Computed properties of BiIn3Te6 (R3m)

This crystal was modelled from BiSb3Te6 (R3m) by replacing Sb by In.

How was it computed?
The geometry is from r2SCAN+rVV10 (our DFT code, 500 eV cutoff) under symmetry constraints. Single-point runs followed with TASK (VASP) and optB88-vdW (VASP). Values from rVV10 (our DFT code) follow a separate relaxation.

Computing times, on virtual CPUs of a shared AMD EPYC server
Method | k-points | One run
r2SCAN+rVV10 (our DFT code) | 8×8×8 | 2.3 min on 2 CPUs
rVV10 (our DFT code) | 8×8×8 | 2.4 min on 1 CPU
optB88-vdW (VASP) | 8×8×8 | not given
r2SCAN+rVV10 (our DFT code, second run) | 8×8×8 | 2.2 min on 2 CPUs
TASK (VASP) | 8×8×8 | not given
HSE06 (our DFT code) | 5×5×5 | 58 s on 8 CPUs
One run is the wall time to compute the 10-atom cell from scratch, at fixed geometry with those k-points, plus any analysis of its bands, orbitals and charges, which differs between methods.

TASK is a meta-GGA for band gaps, whose exchange depends strongly on the kinetic energy density, with LDA correlation. The density of states is a broadened average over interpolated bands, and can be 20% or more from the value at the Fermi level itself.

Where are the atoms?
The crystal is trigonal (R3m). Its primitive cell in fractional coordinates:
a, b, c = 4.286, 4.286, 20.286 Å; α, β, γ = 96.06°, 96.06°, 60°
In 0.8975 0.8975 0.6925
In 0.4995 0.4995 0.4984
In 0.4005 0.4005 0.2014
Te 0.8084 0.8084 0.4253
Te 0.702 0.702 0.106
Te 0.5889 0.5889 0.7666
Te 0.3045 0.3045 0.9135
Te 0.1987 0.1987 0.5962
Te 0.0916 0.0916 0.2748
Bi 0.0003 0.0003 0.0009

What does the calculation predict?
Method | Formation energy (eV/atom) | Volume per atom (Å³) | Density of states at E_F (states/eV per atom) | Highest phonon at Γ (cm⁻¹)
r2SCAN+rVV10 | −0.341 | 32.04 | 0.23 | 158
rVV10 | −0.226 | 33.20 | 0.31 | 139
TASK | n/a | n/a | 0.13 | n/a
optB88-vdW | n/a | n/a | 0.34 | n/a

It has no band gap in r2SCAN+rVV10, and the states at the Fermi level are mainly Te p.

What is known of its stability?
At 0 K, r2SCAN+rVV10 finds it unstable, with imaginary vibration at the zone centre (down to 46i cm⁻¹).